TaNi6Al (P63/mmc)

The starting structure is Materials Project mp-1218041.

Method
VASP relaxed the atoms and the lattice in PBE, with PBE PAW potentials (Al, Ni_pv, Ta_pv), a 520 eV cutoff, Gaussian smearing of 0.1 eV and 6×6×3 k-points along the computed cell's own vectors. The spins are collinear and spin–orbit coupling is left out, so no moment has an orbital part. An atom's moment is the part within a sphere round it, so the atoms' moments needn't add up to the cell's.

Computing times, on virtual CPUs of a shared Intel Xeon server
Method | k-points | Work | Runs | Total CPU time
PBE (VASP) | 6×6×3 | 1 cell of 16 atoms, relaxed | 4 | 1.8 h
A total includes any relaxation, mostly from another method's geometry, and further runs for band edges, spin states, other properties or references, whose cells and meshes can differ.

The PBE formation energy is against the pure elements, each relaxed by the same method, and has no fitted corrections. In a test on known compounds, such values lay typically 0.05 eV per atom from measured enthalpies, and over 0.18 in one case of ten. It doesn't show whether the crystal is stable against other compounds.

Structure
The crystal is hexagonal, P63/mmc (No. 194), with a = 5.114 Å, c = 8.296 Å. These and the sites are of the conventional cell, and the computed one has 16 atoms.

Element | Site | Position | Spin moment in PBE (μB)
Al | 2d | 2/3, 1/3, 1/4 | 0.00
Ni | 6h | 0.1731, 0.3462, 1/4 | 0.00
Ni | 6g | 0, 1/2, 0 | 0.00
Ta | 2a | 0, 0, 0 | 0.00

Results
Property | Method and value
Net spin moment of the 16-atom cell | PBE gives 0.00 μB
Formation energy | PBE gives −0.424 eV/atom
Volume | PBE gives 11.75 Å³ per atom

In PBE the state given has no atom with a moment of 0.1 μB or more, and no gap or one of under 0.1 eV. Its spins started with sizes of 1.5 μB on Ni. The crystal was first relaxed from a start with parallel spins, and two other patterns of signs were then tried at that geometry. Both ended with much the same moments as the first. An order that wasn't tried may lie lower. The relaxation kept the symmetry of the atoms and their starting spins. Any distortions of under 0.02 Å were then averaged out.